Relaxed structures: Ga6P3AsSb2

In Ga6P3AsSb2, every Ga atom was replaced by B, Al or In. Each began in the structure of Ga6P3AsSb2, and the atoms and the lattice relaxed within its symmetry.

Ga6P3AsSb2 (P3m1), relaxed in PBEsol (VASP):
{"group": "P3m1", "cell": {"a": 4.034, "c": 19.807}, "sites": [["As", "1a", 0, 0, 0.9583], ["Ga", "1a", 0, 0, 0.3396], ["Ga", "1a", 0, 0, 0.8352], ["Ga", "1b", "1/3", "2/3", 0.4939], ["Ga", "1b", "1/3", "2/3", 0.9988], ["Ga", "1c", "2/3", "1/3", 0.1855], ["Ga", "1c", "2/3", "1/3", 0.6487], ["P", "1a", 0, 0, 0.4587], ["P", "1b", "1/3", "2/3", 0.6134], ["P", "1c", "2/3", "1/3", 0.3036], ["Sb", "1b", "1/3", "2/3", 0.132], ["Sb", "1c", "2/3", "1/3", 0.7824]]}

Ga6P3AsSb2 (P3m1), relaxed in r2SCAN+D4 (VASP):
{"group": "P3m1", "cell": {"a": 4.027, "c": 19.77}, "sites": [["As", "1a", 0, 0, 0.9585], ["Ga", "1a", 0, 0, 0.339], ["Ga", "1a", 0, 0, 0.8355], ["Ga", "1b", "1/3", "2/3", 0.4941], ["Ga", "1b", "1/3", "2/3", 0.999], ["Ga", "1c", "2/3", "1/3", 0.1847], ["Ga", "1c", "2/3", "1/3", 0.6494], ["P", "1a", 0, 0, 0.4582], ["P", "1b", "1/3", "2/3", 0.6136], ["P", "1c", "2/3", "1/3", 0.303], ["Sb", "1b", "1/3", "2/3", 0.1321], ["Sb", "1c", "2/3", "1/3", 0.783]]}

Ga6P3AsSb2 (P3m1), relaxed in HSE06 (VASP):
{"group": "P3m1", "cell": {"a": 4.046, "c": 19.895}, "sites": [["As", "1a", 0, 0, 0.9583], ["Ga", "1a", 0, 0, 0.3388], ["Ga", "1a", 0, 0, 0.8353], ["Ga", "1b", "1/3", "2/3", 0.4945], ["Ga", "1b", "1/3", "2/3", 0.999], ["Ga", "1c", "2/3", "1/3", 0.1838], ["Ga", "1c", "2/3", "1/3", 0.6505], ["P", "1a", 0, 0, 0.4581], ["P", "1b", "1/3", "2/3", 0.6139], ["P", "1c", "2/3", "1/3", 0.3023], ["Sb", "1b", "1/3", "2/3", 0.1319], ["Sb", "1c", "2/3", "1/3", 0.7835]]}

B6P3AsSb2 (P3m1), relaxed in PBEsol (VASP):
{"group": "P3m1", "cell": {"a": 3.403, "c": 16.728}, "sites": [["As", "1a", 0, 0, 0.9582], ["B", "1a", 0, 0, 0.3397], ["B", "1a", 0, 0, 0.8363], ["B", "1b", "1/3", "2/3", 0.4938], ["B", "1b", "1/3", "2/3", 0.9989], ["B", "1c", "2/3", "1/3", 0.1878], ["B", "1c", "2/3", "1/3", 0.6469], ["P", "1a", 0, 0, 0.4568], ["P", "1b", "1/3", "2/3", 0.6111], ["P", "1c", "2/3", "1/3", 0.3025], ["Sb", "1b", "1/3", "2/3", 0.1345], ["Sb", "1c", "2/3", "1/3", 0.7836]]}

B6P3AsSb2 (P3m1), relaxed in r2SCAN+D4 (VASP):
{"group": "P3m1", "cell": {"a": 3.403, "c": 16.719}, "sites": [["As", "1a", 0, 0, 0.9582], ["B", "1a", 0, 0, 0.3396], ["B", "1a", 0, 0, 0.8364], ["B", "1b", "1/3", "2/3", 0.4939], ["B", "1b", "1/3", "2/3", 0.9988], ["B", "1c", "2/3", "1/3", 0.1875], ["B", "1c", "2/3", "1/3", 0.6472], ["P", "1a", 0, 0, 0.4566], ["P", "1b", "1/3", "2/3", 0.6111], ["P", "1c", "2/3", "1/3", 0.3021], ["Sb", "1b", "1/3", "2/3", 0.1346], ["Sb", "1c", "2/3", "1/3", 0.7841]]}

B6P3AsSb2 (P3m1), relaxed in HSE06 (VASP):
{"group": "P3m1", "cell": {"a": 3.401, "c": 16.712}, "sites": [["As", "1a", 0, 0, 0.9582], ["B", "1a", 0, 0, 0.3395], ["B", "1a", 0, 0, 0.8362], ["B", "1b", "1/3", "2/3", 0.4939], ["B", "1b", "1/3", "2/3", 0.9988], ["B", "1c", "2/3", "1/3", 0.1871], ["B", "1c", "2/3", "1/3", 0.6475], ["P", "1a", 0, 0, 0.4567], ["P", "1b", "1/3", "2/3", 0.6114], ["P", "1c", "2/3", "1/3", 0.3021], ["Sb", "1b", "1/3", "2/3", 0.1345], ["Sb", "1c", "2/3", "1/3", 0.7842]]}

Al6P3AsSb2 (P3m1), relaxed in PBEsol (VASP) (doubtful: two programs disagree under PBEsol):
{"group": "P3m1", "cell": {"a": 4.051, "c": 19.94}, "sites": [["Al", "1a", 0, 0, 0.3396], ["Al", "1a", 0, 0, 0.8354], ["Al", "1b", "1/3", "2/3", 0.4942], ["Al", "1b", "1/3", "2/3", 0.9986], ["Al", "1c", "2/3", "1/3", 0.1857], ["Al", "1c", "2/3", "1/3", 0.6484], ["As", "1a", 0, 0, 0.9586], ["P", "1a", 0, 0, 0.4587], ["P", "1b", "1/3", "2/3", 0.6133], ["P", "1c", "2/3", "1/3", 0.3045], ["Sb", "1b", "1/3", "2/3", 0.1316], ["Sb", "1c", "2/3", "1/3", 0.7814]]}

Al6P3AsSb2 (P3m1), relaxed in r2SCAN+D4 (VASP):
{"group": "P3m1", "cell": {"a": 4.041, "c": 19.898}, "sites": [["Al", "1a", 0, 0, 0.3395], ["Al", "1a", 0, 0, 0.8357], ["Al", "1b", "1/3", "2/3", 0.4943], ["Al", "1b", "1/3", "2/3", 0.9985], ["Al", "1c", "2/3", "1/3", 0.1855], ["Al", "1c", "2/3", "1/3", 0.6487], ["As", "1a", 0, 0, 0.9587], ["P", "1a", 0, 0, 0.4585], ["P", "1b", "1/3", "2/3", 0.6133], ["P", "1c", "2/3", "1/3", 0.3041], ["Sb", "1b", "1/3", "2/3", 0.1315], ["Sb", "1c", "2/3", "1/3", 0.7819]]}

Al6P3AsSb2 (P3m1), relaxed in HSE06 (VASP):
{"group": "P3m1", "cell": {"a": 4.051, "c": 19.947}, "sites": [["Al", "1a", 0, 0, 0.3395], ["Al", "1a", 0, 0, 0.8355], ["Al", "1b", "1/3", "2/3", 0.4944], ["Al", "1b", "1/3", "2/3", 0.9985], ["Al", "1c", "2/3", "1/3", 0.1852], ["Al", "1c", "2/3", "1/3", 0.649], ["As", "1a", 0, 0, 0.9585], ["P", "1a", 0, 0, 0.4585], ["P", "1b", "1/3", "2/3", 0.6134], ["P", "1c", "2/3", "1/3", 0.3039], ["Sb", "1b", "1/3", "2/3", 0.1315], ["Sb", "1c", "2/3", "1/3", 0.782]]}

In6P3AsSb2 (P3m1), relaxed in PBEsol (VASP):
{"group": "P3m1", "cell": {"a": 4.329, "c": 21.294}, "sites": [["As", "1a", 0, 0, 0.9583], ["In", "1a", 0, 0, 0.3392], ["In", "1a", 0, 0, 0.8351], ["In", "1b", "1/3", "2/3", 0.4942], ["In", "1b", "1/3", "2/3", 0.9991], ["In", "1c", "2/3", "1/3", 0.1844], ["In", "1c", "2/3", "1/3", 0.6496], ["P", "1a", 0, 0, 0.4591], ["P", "1b", "1/3", "2/3", 0.6144], ["P", "1c", "2/3", "1/3", 0.3035], ["Sb", "1b", "1/3", "2/3", 0.1311], ["Sb", "1c", "2/3", "1/3", 0.7821]]}

In6P3AsSb2 (P3m1), relaxed in r2SCAN+D4 (VASP):
{"group": "P3m1", "cell": {"a": 4.333, "c": 21.33}, "sites": [["As", "1a", 0, 0, 0.9583], ["In", "1a", 0, 0, 0.3388], ["In", "1a", 0, 0, 0.8352], ["In", "1b", "1/3", "2/3", 0.4946], ["In", "1b", "1/3", "2/3", 0.999], ["In", "1c", "2/3", "1/3", 0.1839], ["In", "1c", "2/3", "1/3", 0.6504], ["P", "1a", 0, 0, 0.4587], ["P", "1b", "1/3", "2/3", 0.6146], ["P", "1c", "2/3", "1/3", 0.303], ["Sb", "1b", "1/3", "2/3", 0.1309], ["Sb", "1c", "2/3", "1/3", 0.7826]]}

Al6P3AsSb2 (P3m1), held on the lattice of Ga6P3AsSb2, relaxed in r2SCAN (VASP):
{"group": "P3m1", "cell": {"a": 4.044, "c": 19.856}, "sites": [["Al", "1a", 0, 0, 0.3395], ["Al", "1a", 0, 0, 0.8356], ["Al", "1b", "1/3", "2/3", 0.4942], ["Al", "1b", "1/3", "2/3", 0.9984], ["Al", "1c", "2/3", "1/3", 0.1854], ["Al", "1c", "2/3", "1/3", 0.6487], ["As", "1a", 0, 0, 0.9587], ["P", "1a", 0, 0, 0.4586], ["P", "1b", "1/3", "2/3", 0.6134], ["P", "1c", "2/3", "1/3", 0.3041], ["Sb", "1b", "1/3", "2/3", 0.1315], ["Sb", "1c", "2/3", "1/3", 0.7819]]}

Al6P3AsSb2 (P3m1), held on the lattice of Ga6P3AsSb2, relaxed in PBEsol (VASP):
{"group": "P3m1", "cell": {"a": 4.034, "c": 19.807}, "sites": [["Al", "1a", 0, 0, 0.3396], ["Al", "1a", 0, 0, 0.8354], ["Al", "1b", "1/3", "2/3", 0.494], ["Al", "1b", "1/3", "2/3", 0.9985], ["Al", "1c", "2/3", "1/3", 0.1858], ["Al", "1c", "2/3", "1/3", 0.6482], ["As", "1a", 0, 0, 0.9587], ["P", "1a", 0, 0, 0.4589], ["P", "1b", "1/3", "2/3", 0.6134], ["P", "1c", "2/3", "1/3", 0.3047], ["Sb", "1b", "1/3", "2/3", 0.1315], ["Sb", "1c", "2/3", "1/3", 0.7813]]}

Al6P3AsSb2 (P3m1), held on the lattice of Ga6P3AsSb2, relaxed in r2SCAN+D4 (VASP):
{"group": "P3m1", "cell": {"a": 4.027, "c": 19.77}, "sites": [["Al", "1a", 0, 0, 0.3394], ["Al", "1a", 0, 0, 0.8357], ["Al", "1b", "1/3", "2/3", 0.4942], ["Al", "1b", "1/3", "2/3", 0.9983], ["Al", "1c", "2/3", "1/3", 0.1855], ["Al", "1c", "2/3", "1/3", 0.6486], ["As", "1a", 0, 0, 0.9588], ["P", "1a", 0, 0, 0.4587], ["P", "1b", "1/3", "2/3", 0.6134], ["P", "1c", "2/3", "1/3", 0.3043], ["Sb", "1b", "1/3", "2/3", 0.1314], ["Sb", "1c", "2/3", "1/3", 0.7818]]}

Al6P3AsSb2 (P3m1), held on the lattice of Ga6P3AsSb2, relaxed in HSE06 (VASP):
{"group": "P3m1", "cell": {"a": 4.044, "c": 19.886}, "sites": [["Al", "1a", 0, 0, 0.3394], ["Al", "1a", 0, 0, 0.8355], ["Al", "1b", "1/3", "2/3", 0.4943], ["Al", "1b", "1/3", "2/3", 0.9985], ["Al", "1c", "2/3", "1/3", 0.1852], ["Al", "1c", "2/3", "1/3", 0.6489], ["As", "1a", 0, 0, 0.9586], ["P", "1a", 0, 0, 0.4586], ["P", "1b", "1/3", "2/3", 0.6135], ["P", "1c", "2/3", "1/3", 0.304], ["Sb", "1b", "1/3", "2/3", 0.1315], ["Sb", "1c", "2/3", "1/3", 0.782]]}
